Relaxed structures: AgF2H

Shear strain was applied to AgF2H between [1-100] and [0001]. The strain is the decrease of the right angle between them, in hundredths of a radian. Indices refer to the conventional cell of the ordered crystal (P63/mmc). Only the atoms relaxed in the strained cells.

AgF2H (P63/mmc), relaxed in r2SCAN+D3(BJ) (our DFT code):
{"group": "P6_3/mmc", "cell": {"a": 3.668, "c": 9.447}, "sites": [["Ag", "2a", 0, 0, 0], ["F", "4f", "1/3", "2/3", 0.13], ["H", "2c", "1/3", "2/3", 0.25]]}

AgF2H (P63/mmc), +1.5% shear strain between [1-100] and [0001], relaxed in r2SCAN (our DFT code):
{"group": "C2/m", "cell": {"a": 6.432, "b": 3.713, "c": 9.366, "beta": 90.86}, "sites": [["Ag", "2a", 0, 0, 0], ["Ag", "2c", 0, 0, 0.5], ["F", "4i", 0.1646, 0.5, 0.3712], ["F", "4i", 0.1687, 0.5, 0.1288], ["H", "4i", 0.1667, 0.5, 0.25]]}

AgF2H (P63/mmc), +1.5% shear strain between [1-100] and [0001], relaxed in PBEsol (our DFT code):
{"group": "C2/m", "cell": {"a": 6.449, "b": 3.723, "c": 9.285, "beta": 90.86}, "sites": [["Ag", "2a", 0, 0, 0], ["Ag", "2c", 0, 0, 0.5], ["F", "4i", 0.1654, 0.5, 0.3731], ["F", "4i", 0.168, 0.5, 0.1269], ["H", "4i", 0.1667, 0.5, 0.25]]}

AgF2H (P63/mmc), +1.5% shear strain between [1-100] and [0001], relaxed in r2SCAN+D3(BJ) (our DFT code):
{"group": "C2/m", "cell": {"a": 6.354, "b": 3.668, "c": 9.443, "beta": 90.86}, "sites": [["Ag", "2a", 0, 0, 0], ["Ag", "2c", 0, 0, 0.5], ["F", "4i", 0.1641, 0.5, 0.37], ["F", "4i", 0.1692, 0.5, 0.13], ["H", "4i", 0.1666, 0.5, 0.25]]}

AgF2H (P63/mmc), +1.5% shear strain between [1-100] and [0001], relaxed in rev-vdW-DF2 (CP2K):
{"group": "C2/m", "cell": {"a": 6.603, "b": 3.812, "c": 9.248, "beta": 90.86}, "sites": [["Ag", "2a", 0, 0, 0], ["Ag", "2c", 0, 0, 0.5], ["F", "4i", 0.1652, 0.5, 0.3748], ["F", "4i", 0.1667, 0.5, 0.1252], ["H", "4i", 0.1659, 0.5, 0.25]]}

AgF2H (P63/mmc), +3% shear strain between [1-100] and [0001], relaxed in r2SCAN (our DFT code):
{"group": "C2/m", "cell": {"a": 6.432, "b": 3.713, "c": 9.367, "beta": 91.72}, "sites": [["Ag", "2a", 0, 0, 0], ["Ag", "2c", 0, 0, 0.5], ["F", "4i", 0.1622, 0.5, 0.3711], ["F", "4i", 0.171, 0.5, 0.1289], ["H", "4i", 0.1666, 0.5, 0.25]]}

AgF2H (P63/mmc), +3% shear strain between [1-100] and [0001], relaxed in PBEsol (our DFT code):
{"group": "C2/m", "cell": {"a": 6.45, "b": 3.723, "c": 9.285, "beta": 91.72}, "sites": [["Ag", "2a", 0, 0, 0], ["Ag", "2c", 0, 0, 0.5], ["F", "4i", 0.1641, 0.5, 0.373], ["F", "4i", 0.1693, 0.5, 0.127], ["H", "4i", 0.1667, 0.5, 0.25]]}

AgF2H (P63/mmc), +3% shear strain between [1-100] and [0001], relaxed in r2SCAN+D3(BJ) (our DFT code):
{"group": "C2/m", "cell": {"a": 6.355, "b": 3.668, "c": 9.444, "beta": 91.72}, "sites": [["Ag", "2a", 0, 0, 0], ["Ag", "2c", 0, 0, 0.5], ["F", "4i", 0.1615, 0.5, 0.3699], ["F", "4i", 0.1717, 0.5, 0.1301], ["H", "4i", 0.1666, 0.5, 0.25]]}

AgF2H (P63/mmc), +3% shear strain between [1-100] and [0001], relaxed in rev-vdW-DF2 (CP2K):
{"group": "C2/m", "cell": {"a": 6.604, "b": 3.812, "c": 9.249, "beta": 91.72}, "sites": [["Ag", "2a", 0, 0, 0], ["Ag", "2c", 0, 0, 0.5], ["F", "4i", 0.1631, 0.5, 0.3746], ["F", "4i", 0.1671, 0.5, 0.125], ["H", "4i", 0.165, 0.5, 0.2498]]}

AgF2H (P63/mmc), +4.5% shear strain between [1-100] and [0001], relaxed in r2SCAN (our DFT code) (doubtful: two programs disagree under PBEsol):
{"group": "C2/m", "cell": {"a": 6.433, "b": 3.713, "c": 9.368, "beta": 92.58}, "sites": [["Ag", "2a", 0, 0, 0], ["Ag", "2c", 0, 0, 0.5], ["F", "4i", 0.16, 0.5, 0.3709], ["F", "4i", 0.1731, 0.5, 0.1291], ["H", "4i", 0.1665, 0.5, 0.25]]}

AgF2H (P63/mmc), +4.5% shear strain between [1-100] and [0001], relaxed in PBEsol (our DFT code) (doubtful: two programs disagree under PBEsol):
{"group": "C2/m", "cell": {"a": 6.451, "b": 3.723, "c": 9.287, "beta": 92.58}, "sites": [["Ag", "2a", 0, 0, 0], ["Ag", "2c", 0, 0, 0.5], ["F", "4i", 0.1628, 0.5, 0.3729], ["F", "4i", 0.1707, 0.5, 0.1271], ["H", "4i", 0.1667, 0.5, 0.25]]}

AgF2H (P63/mmc), +4.5% shear strain between [1-100] and [0001], relaxed in r2SCAN+D3(BJ) (our DFT code):
{"group": "C2/m", "cell": {"a": 6.356, "b": 3.668, "c": 9.446, "beta": 92.58}, "sites": [["Ag", "2a", 0, 0, 0], ["Ag", "2c", 0, 0, 0.5], ["F", "4i", 0.159, 0.5, 0.3697], ["F", "4i", 0.1741, 0.5, 0.1303], ["H", "4i", 0.1665, 0.5, 0.25]]}
